Relaxed structures: Mg2Eu

The outermost plane of Eu on both faces of a (10-10) film of Mg2Eu was replaced by Ca, Sr or Y. The film has 24 atoms in its cell. They relaxed, at the in-plane lattice that an earlier step gave it.

A (10-10) film of Mg2Eu, about 11 Å thick, spin-polarized, relaxed in PBEsol:
24
Lattice="6.2197 0 0 0 9.9958 0 0 0 22.0194" pbc="T T F"
Mg 3.11 2.499 6.505
Eu 0 0.61 6.627
Eu 0 4.388 6.627
Mg 1.522 7.497 7.471
Mg 4.698 7.497 7.471
Mg 3.11 5.01 8.339
Mg 3.11 9.984 8.339
Mg 1.527 2.499 9.215
Mg 4.693 2.499 9.215
Eu 0 5.609 10.139
Eu 0 9.384 10.139
Mg 3.11 7.497 10.166
Eu 3.11 0.611 11.881
Mg 0 2.499 11.853
Eu 3.11 4.387 11.881
Mg 1.583 7.497 12.804
Mg 4.637 7.497 12.804
Mg 0 0.012 13.681
Mg 0 4.986 13.681
Mg 1.588 2.499 14.549
Mg 4.632 2.499 14.549
Eu 3.11 5.608 15.392
Eu 3.11 9.386 15.392
Mg 0 7.497 15.514

A (10-10) film of Mg2Eu, about 11 Å thick, spin-polarized, relaxed in r2SCAN:
24
Lattice="6.2197 0 0 0 9.9958 0 0 0 22.0194" pbc="T T F"
Eu 0 0.593 6.429
Mg 3.11 2.499 6.425
Eu 0 4.405 6.429
Mg 1.537 7.497 7.41
Mg 4.683 7.497 7.41
Mg 3.11 5.009 8.269
Mg 3.11 9.984 8.269
Mg 1.527 2.499 9.153
Mg 4.693 2.499 9.153
Eu 0 5.607 10.108
Mg 3.11 7.497 10.145
Eu 0 9.386 10.108
Eu 3.11 0.609 11.911
Mg 0 2.499 11.874
Eu 3.11 4.389 11.911
Mg 1.583 7.497 12.867
Mg 4.637 7.497 12.867
Mg 0 0.011 13.75
Mg 0 4.986 13.75
Mg 1.573 2.499 14.609
Mg 4.647 2.499 14.609
Eu 3.11 5.591 15.59
Mg 0 7.497 15.594
Eu 3.11 9.403 15.59

A (10-10) film of Mg2Eu, about 11 Å thick, with Ca for the outermost Eu, spin-polarized, relaxed in PBEsol:
24
Lattice="6.2197 0 0 0 9.9958 0 0 0 22.0092" pbc="T T F"
Mg 3.11 2.499 6.506
Ca 0 0.599 6.696
Ca 0 4.399 6.696
Mg 1.521 7.497 7.497
Mg 4.698 7.497 7.497
Mg 3.11 5.015 8.33
Mg 3.11 9.979 8.33
Mg 1.526 2.499 9.195
Mg 4.694 2.499 9.195
Eu 0 5.624 10.167
Mg 3.11 7.497 10.174
Eu 0 9.37 10.167
Eu 3.11 0.626 11.842
Mg 0 2.499 11.835
Eu 3.11 4.372 11.842
Mg 1.584 7.497 12.815
Mg 4.636 7.497 12.815
Mg 0 0.017 13.679
Mg 0 4.981 13.679
Mg 1.588 2.499 14.512
Mg 4.631 2.499 14.512
Ca 3.11 5.597 15.313
Ca 3.11 9.397 15.313
Mg 0 7.497 15.504

A (10-10) film of Mg2Eu, about 11 Å thick, with Ca for the outermost Eu, spin-polarized, relaxed in r2SCAN:
24
Lattice="6.2197 0 0 0 9.9958 0 0 0 22.0092" pbc="T T F"
Mg 3.11 2.499 6.426
Ca 0 0.594 6.551
Ca 0 4.403 6.551
Mg 1.527 7.497 7.415
Mg 4.693 7.497 7.415
Mg 3.11 5.014 8.247
Mg 3.11 9.98 8.247
Mg 1.53 2.499 9.144
Mg 4.69 2.499 9.144
Eu 0 5.615 10.131
Mg 3.11 7.497 10.139
Eu 0 9.379 10.131
Eu 3.11 0.617 11.878
Mg 0 2.499 11.87
Eu 3.11 4.381 11.878
Mg 1.58 7.497 12.866
Mg 4.64 7.497 12.866
Mg 0 0.016 13.762
Mg 0 4.982 13.762
Mg 1.583 2.499 14.594
Mg 4.637 2.499 14.594
Ca 3.11 5.592 15.458
Ca 3.11 9.401 15.458
Mg 0 7.497 15.583

A (10-10) film of Mg2Eu, about 11 Å thick, with Sr for the outermost Eu, spin-polarized, relaxed in PBEsol:
24
Lattice="6.2197 0 0 0 9.9958 0 0 0 22.0092" pbc="T T F"
Sr 0 0.509 6.405
Mg 3.11 2.499 6.448
Sr 0 4.489 6.405
Mg 1.544 7.497 7.529
Mg 4.675 7.497 7.529
Mg 3.11 5.008 8.343
Mg 3.11 9.985 8.343
Mg 1.527 2.499 9.157
Mg 4.693 2.499 9.157
Eu 0 5.616 10.152
Mg 3.11 7.497 10.204
Eu 0 9.377 10.152
Mg 0 2.499 11.805
Eu 3.11 0.618 11.857
Eu 3.11 4.38 11.857
Mg 1.583 7.497 12.852
Mg 4.637 7.497 12.852
Mg 0 0.01 13.666
Mg 0 4.987 13.666
Mg 1.566 2.499 14.481
Mg 4.654 2.499 14.481
Sr 3.11 5.507 15.605
Mg 0 7.497 15.561
Sr 3.11 9.487 15.605

A (10-10) film of Mg2Eu, about 11 Å thick, with Sr for the outermost Eu, spin-polarized, relaxed in r2SCAN:
24
Lattice="6.2197 0 0 0 9.9958 0 0 0 22.0092" pbc="T T F"
Sr 0 0.491 6.239
Sr 0 4.507 6.239
Mg 3.11 2.499 6.382
Mg 1.552 7.497 7.45
Mg 4.668 7.497 7.45
Mg 3.11 5.007 8.266
Mg 3.11 9.987 8.266
Mg 1.527 2.499 9.104
Mg 4.693 2.499 9.104
Eu 0 5.608 10.121
Eu 0 9.386 10.121
Mg 3.11 7.497 10.167
Mg 0 2.499 11.843
Eu 3.11 0.61 11.888
Eu 3.11 4.388 11.888
Mg 1.583 7.497 12.905
Mg 4.637 7.497 12.905
Mg 0 0.009 13.743
Mg 0 4.989 13.743
Mg 1.558 2.499 14.56
Mg 4.661 2.499 14.56
Mg 0 7.497 15.627
Sr 3.11 5.489 15.77
Sr 3.11 9.505 15.77

A (10-10) film of Mg2Eu, about 11 Å thick, with Y for the outermost Eu, spin-polarized, relaxed in PBEsol:
24
Lattice="6.2197 0 0 0 9.9958 0 0 0 22.0092" pbc="T T F"
Mg 3.11 2.499 6.501
Y 0 0.748 6.916
Y 0 4.25 6.916
Mg 1.495 7.497 7.404
Mg 4.724 7.497 7.404
Mg 3.11 5.017 8.285
Mg 3.11 9.977 8.285
Mg 1.526 2.499 9.236
Mg 4.694 2.499 9.236
Eu 0 5.629 10.133
Mg 3.11 7.497 10.114
Eu 0 9.365 10.133
Eu 3.11 0.631 11.876
Mg 0 2.499 11.896
Eu 3.11 4.367 11.876
Mg 1.584 7.497 12.773
Mg 4.636 7.497 12.773
Mg 0 0.019 13.724
Mg 0 4.979 13.724
Mg 1.615 2.499 14.605
Mg 4.605 2.499 14.605
Y 3.11 5.746 15.093
Y 3.11 9.248 15.093
Mg 0 7.497 15.508
